Tl2MnF5 (P4/mmm)

Tl2MnF5 was built from Cs2MnF5 (P4/mmm) by replacing Cs by Tl.

How was it computed?
Structure relaxed by PBEsol in the program VASP. Also run on that structure: LDA+U (GPAW; U = 3.9 eV on Mn 3d) and rSCAN (VASP). Relaxed separately: the machine-learned potential PET-OMat-S.

Computing times, on virtual CPUs of a shared Intel Xeon server
Method | k-points | One run
PBEsol (VASP) | 6×6×8 | not given
LDA+U (GPAW) | 6×6×8 | 2.5 min on 4 CPUs
rSCAN (VASP) | 6×6×8 | not given
HSE06 (VASP) | 3×3×5 | not given
PET-OMat-S | n/a | under 1 s on 1 CPU
PBEsol+DMFT (w2dynamics) | 8×6×6 | not given
One run is the wall time to compute the 8-atom cell from scratch, at fixed geometry with those k-points, plus any analysis of its bands, orbitals and charges, which differs between methods. DMFT's k-points and times are for primitive cells, which can have fewer atoms, and one run covers its bands and all the iterations of its loop.

Spin-orbit coupling is left out of the properties listed below, though the crystal holds Tl. The formation energy's elemental references include antiferromagnetic fcc Mn. The density of states is a broadened average over interpolated bands, and can be 20% or more from the value at the Fermi level itself. The spins were started parallel, and another order may lie lower.

What does the calculation predict?
Band gap (eV): PBEsol gives 0.00, LDA+U gives 1.23, rSCAN gives 0.26
Formation energy (eV/atom): PBEsol gives −2.091
Spin moment per atom (μB): PBEsol gives 0.50, LDA+U gives 0.50, rSCAN gives 0.50
Volume per atom (Å³): PBEsol gives 18.31, PET-OMat-S gives 20.07
Bulk modulus (GPa): PET-OMat-S gives 23
Density of states at E_F (states/eV per atom): PBEsol gives 0.19

It has no band gap in PBEsol, and the states at the Fermi level are mainly Mn d and F p. Dynamical mean-field theory (PBEsol+DMFT in w2dynamics; U = 6.8 eV and J = 0.76 eV on Mn d; a static U of 12 eV on F p) describes the paramagnet at 600 K. Such results depend on U and J, and a gap is typically 0.6 eV off. The paramagnet is an insulator, whose states are 11% Mn d just below the gap and 83% just above. It has a gap of about 3.0 eV and unscreened d moments of up to 3.9 μB.

What is known of its stability?
At 0 K, PET-OMat-S finds it unstable, with imaginary vibration in a supercell of 64 atoms (down to 55i cm⁻¹).

Where are the atoms?
{"space_group": "P4/mmm (No. 123)", "abc_angstrom": [5.949, 5.949, 4.139], "angles": [90, 90, 90], "sites": [["F", "1b", 0, 0, 0.5], ["F", "4j", 0.2218, 0.2218, 0], ["Mn", "1a", 0, 0, 0], ["Tl", "2e", 0, 0.5, 0.5]]}